Relaxed structures: HfZrCo4

In HfZrCo4, every Co atom was replaced by Mo or Rh. Each began in the structure of HfZrCo4, and the atoms and the lattice relaxed within its symmetry.

HfZrCo4 (F-43m), relaxed in WC (GPAW):
{"group": "F-43m", "cell": {"a": 6.809}, "sites": [["Co", "16e", 0.1254, 0.1254, 0.6254], ["Hf", "4a", 0, 0, 0], ["Zr", "4c", 0.25, 0.25, 0.25]]}

HfZrCo4 (F-43m), relaxed in r2SCAN-L (VASP):
{"group": "F-43m", "cell": {"a": 6.842}, "sites": [["Co", "16e", 0.1255, 0.1255, 0.6255], ["Hf", "4a", 0, 0, 0], ["Zr", "4c", 0.25, 0.25, 0.25]]}

HfZrCo4 (F-43m), relaxed in LDA (SIESTA):
{"group": "F-43m", "cell": {"a": 6.71}, "sites": [["Co", "16e", 0.1254, 0.1254, 0.6254], ["Hf", "4a", 0, 0, 0], ["Zr", "4c", 0.25, 0.25, 0.25]]}

HfZrMo4 (F-43m), relaxed in WC (GPAW):
{"group": "F-43m", "cell": {"a": 7.524}, "sites": [["Hf", "4a", 0, 0, 0], ["Mo", "16e", 0.125, 0.125, 0.625], ["Zr", "4c", 0.25, 0.25, 0.25]]}

HfZrMo4 (F-43m), relaxed in r2SCAN-L (VASP):
{"group": "F-43m", "cell": {"a": 7.59}, "sites": [["Hf", "4a", 0, 0, 0], ["Mo", "16e", 0.125, 0.125, 0.625], ["Zr", "4c", 0.25, 0.25, 0.25]]}

HfZrMo4 (F-43m), relaxed in LDA (SIESTA):
{"group": "F-43m", "cell": {"a": 7.472}, "sites": [["Hf", "4a", 0, 0, 0], ["Mo", "16e", 0.125, 0.125, 0.625], ["Zr", "4c", 0.25, 0.25, 0.25]]}

HfZrRh4 (F-43m), unstable to distortion according to a learned potential, relaxed in WC (GPAW):
{"group": "F-43m", "cell": {"a": 7.293}, "sites": [["Hf", "4a", 0, 0, 0], ["Rh", "16e", 0.1252, 0.1252, 0.6252], ["Zr", "4c", 0.25, 0.25, 0.25]]}

HfZrRh4 (F-43m), unstable to distortion according to a learned potential, relaxed in r2SCAN-L (VASP):
{"group": "F-43m", "cell": {"a": 7.343}, "sites": [["Hf", "4a", 0, 0, 0], ["Rh", "16e", 0.1253, 0.1253, 0.6253], ["Zr", "4c", 0.25, 0.25, 0.25]]}

HfZrRh4 (F-43m), unstable to distortion according to a learned potential, relaxed in LDA (SIESTA):
{"group": "F-43m", "cell": {"a": 7.219}, "sites": [["Hf", "4a", 0, 0, 0], ["Rh", "16e", 0.1252, 0.1252, 0.6252], ["Zr", "4c", 0.25, 0.25, 0.25]]}

HfZrMo4 (F-43m), held on the lattice of HfZrCo4, relaxed in r2SCAN (our DFT code):
{"group": "F-43m", "cell": {"a": 6.82}, "sites": [["Hf", "4a", 0, 0, 0], ["Mo", "16e", 0.1249, 0.1249, 0.6249], ["Zr", "4c", 0.25, 0.25, 0.25]]}

HfZrMo4 (F-43m), held on the lattice of HfZrCo4, relaxed in PBEsol (our DFT code):
{"group": "F-43m", "cell": {"a": 6.786}, "sites": [["Hf", "4a", 0, 0, 0], ["Mo", "16e", 0.1249, 0.1249, 0.6249], ["Zr", "4c", 0.25, 0.25, 0.25]]}

HfZrMo4 (F-43m), held on the lattice of HfZrCo4, relaxed in WC (GPAW):
{"group": "F-43m", "cell": {"a": 6.809}, "sites": [["Hf", "4a", 0, 0, 0], ["Mo", "16e", 0.1249, 0.1249, 0.6249], ["Zr", "4c", 0.25, 0.25, 0.25]]}

HfZrMo4 (F-43m), held on the lattice of HfZrCo4, relaxed in r2SCAN-L (VASP):
{"group": "F-43m", "cell": {"a": 6.842}, "sites": [["Hf", "4a", 0, 0, 0], ["Mo", "16e", 0.1249, 0.1249, 0.6249], ["Zr", "4c", 0.25, 0.25, 0.25]]}

HfZrMo4 (F-43m), held on the lattice of HfZrCo4, relaxed in HSE06 (our DFT code):
{"group": "F-43m", "cell": {"a": 6.807}, "sites": [["Hf", "4a", 0, 0, 0], ["Mo", "16e", 0.1249, 0.1249, 0.6249], ["Zr", "4c", 0.25, 0.25, 0.25]]}

HfZrMo4 (F-43m), held on the lattice of HfZrCo4, relaxed in LDA (SIESTA):
{"group": "F-43m", "cell": {"a": 6.71}, "sites": [["Hf", "4a", 0, 0, 0], ["Mo", "16e", 0.1249, 0.1249, 0.6249], ["Zr", "4c", 0.25, 0.25, 0.25]]}
